Relaxed structures: ScTiAl6

In ScTiAl6, every Sc atom was replaced by Zr, Lu or Hf. Each began in the structure of ScTiAl6, and the atoms and the lattice relaxed within its symmetry.

ScTiAl6 (P-6m2), relaxed in r2SCAN (our DFT code):
{"group": "P-6m2", "cell": {"a": 5.666, "c": 4.698}, "sites": [["Al", "3j", 0.5002, 0.0003, 0], ["Al", "3k", 0.3476, 0.1738, 0.5], ["Sc", "1a", 0, 0, 0], ["Ti", "1d", "1/3", "2/3", 0.5]]}

ScTiAl6 (P-6m2), relaxed in PBEsol (our DFT code):
{"group": "P-6m2", "cell": {"a": 5.648, "c": 4.693}, "sites": [["Al", "3j", 0.0004, 0.5002, 0], ["Al", "3k", 0.3453, 0.1726, 0.5], ["Sc", "1a", 0, 0, 0], ["Ti", "1d", "1/3", "2/3", 0.5]]}

ScTiAl6 (P-6m2), relaxed in optB86b-vdW (VASP):
{"group": "P-6m2", "cell": {"a": 5.667, "c": 4.725}, "sites": [["Al", "3j", 0.0003, 0.5002, 0], ["Al", "3k", 0.3455, 0.1728, 0.5], ["Sc", "1a", 0, 0, 0], ["Ti", "1d", "1/3", "2/3", 0.5]]}

ScTiAl6 (P-6m2), relaxed in r2SCAN+D3(BJ) (our DFT code):
{"group": "P-6m2", "cell": {"a": 5.632, "c": 4.668}, "sites": [["Al", "3j", 0.5, 0.0001, 0], ["Al", "3k", 0.347, 0.1735, 0.5], ["Sc", "1a", 0, 0, 0], ["Ti", "1d", "1/3", "2/3", 0.5]]}

ScTiAl6 (P-6m2), relaxed in MS1 (VASP):
{"group": "P-6m2", "cell": {"a": 5.673, "c": 4.761}, "sites": [["Al", "3j", 0.5007, 0.0013, 0], ["Al", "3k", 0.3469, 0.1735, 0.5], ["Sc", "1a", 0, 0, 0], ["Ti", "1d", "1/3", "2/3", 0.5]]}

ScTiAl6 (P-6m2), relaxed in HSE06 (our DFT code):
{"group": "P-6m2", "cell": {"a": 5.667, "c": 4.711}, "sites": [["Al", "3j", 0.0001, 0.5001, 0], ["Al", "3k", 0.3477, 0.1739, 0.5], ["Sc", "1a", 0, 0, 0], ["Ti", "1d", "1/3", "2/3", 0.5]]}

ZrTiAl6 (P-6m2), relaxed in PBEsol (our DFT code):
{"group": "P-6m2", "cell": {"a": 5.639, "c": 4.738}, "sites": [["Al", "3j", 0.5009, 0.0018, 0], ["Al", "3k", 0.3429, 0.1715, 0.5], ["Ti", "1d", "1/3", "2/3", 0.5], ["Zr", "1a", 0, 0, 0]]}

ZrTiAl6 (P-6m2), relaxed in optB86b-vdW (VASP):
{"group": "P-6m2", "cell": {"a": 5.658, "c": 4.775}, "sites": [["Al", "3j", 0.5009, 0.0017, 0], ["Al", "3k", 0.3428, 0.1714, 0.5], ["Ti", "1d", "1/3", "2/3", 0.5], ["Zr", "1a", 0, 0, 0]]}

ZrTiAl6 (P-6m2), relaxed in r2SCAN+D3(BJ) (our DFT code):
{"group": "P-6m2", "cell": {"a": 5.622, "c": 4.717}, "sites": [["Al", "3j", 0.5013, 0.0026, 0], ["Al", "3k", 0.3444, 0.1722, 0.5], ["Ti", "1d", "1/3", "2/3", 0.5], ["Zr", "1a", 0, 0, 0]]}

ZrTiAl6 (P-6m2), relaxed in MS1 (VASP):
{"group": "P-6m2", "cell": {"a": 5.629, "c": 4.861}, "sites": [["Al", "3j", 0.5006, 0.0011, 0], ["Al", "3k", 0.3394, 0.1697, 0.5], ["Ti", "1d", "1/3", "2/3", 0.5], ["Zr", "1a", 0, 0, 0]]}

ZrTiAl6 (P-6m2), relaxed in HSE06 (our DFT code):
{"group": "P-6m2", "cell": {"a": 5.622, "c": 4.814}, "sites": [["Al", "3j", 0.5006, 0.0013, 0], ["Al", "3k", 0.3397, 0.1698, 0.5], ["Ti", "1d", "1/3", "2/3", 0.5], ["Zr", "1a", 0, 0, 0]]}

LuTiAl6 (P-6m2), relaxed in PBEsol (our DFT code):
{"group": "P-6m2", "cell": {"a": 5.738, "c": 4.687}, "sites": [["Al", "3j", 0.0003, 0.5001, 0], ["Al", "3k", 0.3521, 0.176, 0.5], ["Lu", "1a", 0, 0, 0], ["Ti", "1d", "1/3", "2/3", 0.5]]}

LuTiAl6 (P-6m2), relaxed in optB86b-vdW (VASP):
{"group": "P-6m2", "cell": {"a": 5.763, "c": 4.717}, "sites": [["Al", "3j", 0.0005, 0.5003, 0], ["Al", "3k", 0.3528, 0.1764, 0.5], ["Lu", "1a", 0, 0, 0], ["Ti", "1d", "1/3", "2/3", 0.5]]}

LuTiAl6 (P-6m2), relaxed in r2SCAN+D3(BJ) (our DFT code):
{"group": "P-6m2", "cell": {"a": 5.719, "c": 4.665}, "sites": [["Al", "3j", 0.5003, 0.0006, 0], ["Al", "3k", 0.3539, 0.1769, 0.5], ["Lu", "1a", 0, 0, 0], ["Ti", "1d", "1/3", "2/3", 0.5]]}

LuTiAl6 (P-6m2), relaxed in MS1 (VASP):
{"group": "P-6m2", "cell": {"a": 5.751, "c": 4.767}, "sites": [["Al", "3j", 0.5003, 0.0006, 0], ["Al", "3k", 0.3522, 0.1761, 0.5], ["Lu", "1a", 0, 0, 0], ["Ti", "1d", "1/3", "2/3", 0.5]]}

LuTiAl6 (P-6m2), relaxed in HSE06 (our DFT code):
{"group": "P-6m2", "cell": {"a": 5.764, "c": 4.72}, "sites": [["Al", "3j", 0.0016, 0.5008, 0], ["Al", "3k", 0.3549, 0.1774, 0.5], ["Lu", "1a", 0, 0, 0], ["Ti", "1d", "1/3", "2/3", 0.5]]}

HfTiAl6 (P-6m2), relaxed in PBEsol (our DFT code):
{"group": "P-6m2", "cell": {"a": 5.623, "c": 4.728}, "sites": [["Al", "3j", 0.5006, 0.0011, 0], ["Al", "3k", 0.3403, 0.1702, 0.5], ["Hf", "1a", 0, 0, 0], ["Ti", "1d", "1/3", "2/3", 0.5]]}

HfTiAl6 (P-6m2), relaxed in optB86b-vdW (VASP):
{"group": "P-6m2", "cell": {"a": 5.642, "c": 4.766}, "sites": [["Al", "3j", 0.5006, 0.0011, 0], ["Al", "3k", 0.3403, 0.1702, 0.5], ["Hf", "1a", 0, 0, 0], ["Ti", "1d", "1/3", "2/3", 0.5]]}

HfTiAl6 (P-6m2), relaxed in r2SCAN+D3(BJ) (our DFT code):
{"group": "P-6m2", "cell": {"a": 5.597, "c": 4.715}, "sites": [["Al", "3j", 0.501, 0.002, 0], ["Al", "3k", 0.3407, 0.1703, 0.5], ["Hf", "1a", 0, 0, 0], ["Ti", "1d", "1/3", "2/3", 0.5]]}

HfTiAl6 (P-6m2), relaxed in MS1 (VASP):
{"group": "P-6m2", "cell": {"a": 5.617, "c": 4.821}, "sites": [["Al", "3j", 0.5006, 0.0011, 0], ["Al", "3k", 0.3376, 0.1688, 0.5], ["Hf", "1a", 0, 0, 0], ["Ti", "1d", "1/3", "2/3", 0.5]]}

HfTiAl6 (P-6m2), relaxed in HSE06 (our DFT code):
{"group": "P-6m2", "cell": {"a": 5.61, "c": 4.807}, "sites": [["Al", "3j", 0.5005, 0.001, 0], ["Al", "3k", 0.3376, 0.1688, 0.5], ["Hf", "1a", 0, 0, 0], ["Ti", "1d", "1/3", "2/3", 0.5]]}
